Relaxed structures: MgO

The amount of Bi in MgO was varied, by putting it in place of one Mg atom in cells of 54, 32 and 16 atoms. In each cell the atoms and the lattice relaxed.

MgO (Fm-3m), relaxed in rSCAN (VASP):
{"group": "Fm-3m", "cell": {"a": 4.187}, "sites": [["Mg", "4a", 0, 0, 0], ["O", "4b", 0, 0, 0.5]]}

Bi substituting for Mg in MgO (Fm-3m), 3.7% Bi, relaxed in PBEsol (VASP):
{"group": "Fm-3m", "cell": {"a": 12.829}, "sites": [["Bi", "4a", 0, 0, 0], ["Mg", "24e", 0, 0, 0.3362], ["Mg", "32f", 0.1665, 0.1665, 0.3335], ["Mg", "48h", 0, 0.17, 0.17], ["O", "4b", 0, 0, 0.5], ["O", "24e", 0, 0, 0.1809], ["O", "32f", 0.1665, 0.1665, 0.1665], ["O", "48i", 0, 0.1665, 0.3335]]}

Bi substituting for Mg in MgO (Fm-3m), 6.25% Bi, spin-polarized, relaxed in PBEsol (VASP):
{"group": "Im-3m", "cell": {"a": 8.641}, "sites": [["Bi", "2a", 0, 0, 0], ["Mg", "6b", 0, 0, 0.5], ["Mg", "24h", 0, 0.2556, 0.2556], ["O", "8c", 0.25, 0.25, 0.25], ["O", "12d", 0, 0.25, 0.5], ["O", "12e", 0, 0, 0.2708]]}

Bi substituting for Mg in MgO (Fm-3m), 12.5% Bi, spin-polarized, relaxed in PBEsol (VASP):
{"group": "Fm-3m", "cell": {"a": 8.825}, "sites": [["Bi", "4a", 0, 0, 0], ["Mg", "4b", 0, 0, 0.5], ["Mg", "24d", 0, 0.25, 0.25], ["O", "8c", 0.25, 0.25, 0.25], ["O", "24e", 0, 0, 0.2678]]}

Bi substituting for Mg in MgO (Fm-3m), 12.5% Bi, spin-polarized, relaxed in PBE (Quantum ESPRESSO):
{"group": "Fm-3m", "cell": {"a": 8.922}, "sites": [["Bi", "4a", 0, 0, 0], ["Mg", "4b", 0, 0, 0.5], ["Mg", "24d", 0, 0.25, 0.25], ["O", "8c", 0.25, 0.25, 0.25], ["O", "24e", 0, 0, 0.2673]]}

Bi substituting for Mg in MgO (Fm-3m), 12.5% Bi, spin-polarized, relaxed in rSCAN (VASP):
{"group": "Fm-3m", "cell": {"a": 8.792}, "sites": [["Bi", "4a", 0, 0, 0], ["Mg", "4b", 0, 0, 0.5], ["Mg", "24d", 0, 0.25, 0.25], ["O", "8c", 0.25, 0.25, 0.25], ["O", "24e", 0, 0, 0.2685]]}
